Crystal record: Hf3Mo2CrN6 (P3m1)

The starting structure is that of MoN (P6_3/mmc), with 1/2 of the Mo replaced by Hf and 1/6 of the Mo replaced by Cr in one ordered arrangement.

We optimised the atoms and lattice with plane-wave PBEsol, keeping the symmetry. For comparison we relaxed it with the machine-learned potential SevenNet-l3i5.

Computing times, on virtual CPUs of a shared Intel Xeon (Granite Rapids) server
Method | k-points | One run
PBEsol | 12×12×2 | 3 min on 2 CPUs
r2SCAN | 12×12×2 | 2.9 min on 2 CPUs
SevenNet-l3i5 | n/a | under 1 s on 1 CPU
One run is the wall time to compute the 12-atom cell from scratch, at fixed geometry with those k-points, plus any analysis of its bands, orbitals and charges, which differs between methods.

A machine-learned potential finds that this structure, once disturbed, distorts and gains at least 6 meV per atom. Bulk Hf3Mo2CrN6 was computed with parallel spins. At its relaxed geometry under PBEsol, the lower of two antiparallel starts ends about 110 meV per magnetic atom lower, so the moment, gap and stability given are not the ground state's.

data_Hf3Mo2CrN6
_symmetry_space_group_name_H-M 'P3m1'
_symmetry_Int_Tables_number 156
_cell_length_a 2.957
_cell_length_b 2.957
_cell_length_c 16.716
_cell_angle_alpha 90
_cell_angle_beta 90
_cell_angle_gamma 120
loop_
_atom_site_label
_atom_site_fract_x
_atom_site_fract_y
_atom_site_fract_z
N1 0.6667 0.3333 0.0965
N2 0.3333 0.6667 0.2387
N3 0.6667 0.3333 0.4051
N4 0.3333 0.6667 0.5828
N5 0.6667 0.3333 0.749
N6 0.3333 0.6667 0.9255
Cr1 0 0 0.1706
Mo1 0 0 0.3227
Mo2 0 0 0.6659
Hf1 0 0 0.0119
Hf2 0 0 0.4945
Hf3 0 0 0.8369

At 0 K, SevenNet-l3i5 finds it unstable, with imaginary vibration in a supercell of 48 atoms (down to 65i cm⁻¹).

Formation energy (eV/atom): PBEsol gives −0.971, SevenNet-l3i5 gives −0.895
Spin moment per atom (μB): PBEsol gives 0.16
Volume per atom (Å³): PBEsol gives 10.54, SevenNet-l3i5 gives 10.83
Bulk modulus (GPa): SevenNet-l3i5 gives 238

It has no band gap in PBEsol, and the states at the Fermi level are mainly Mo d, Hf d and Cr d.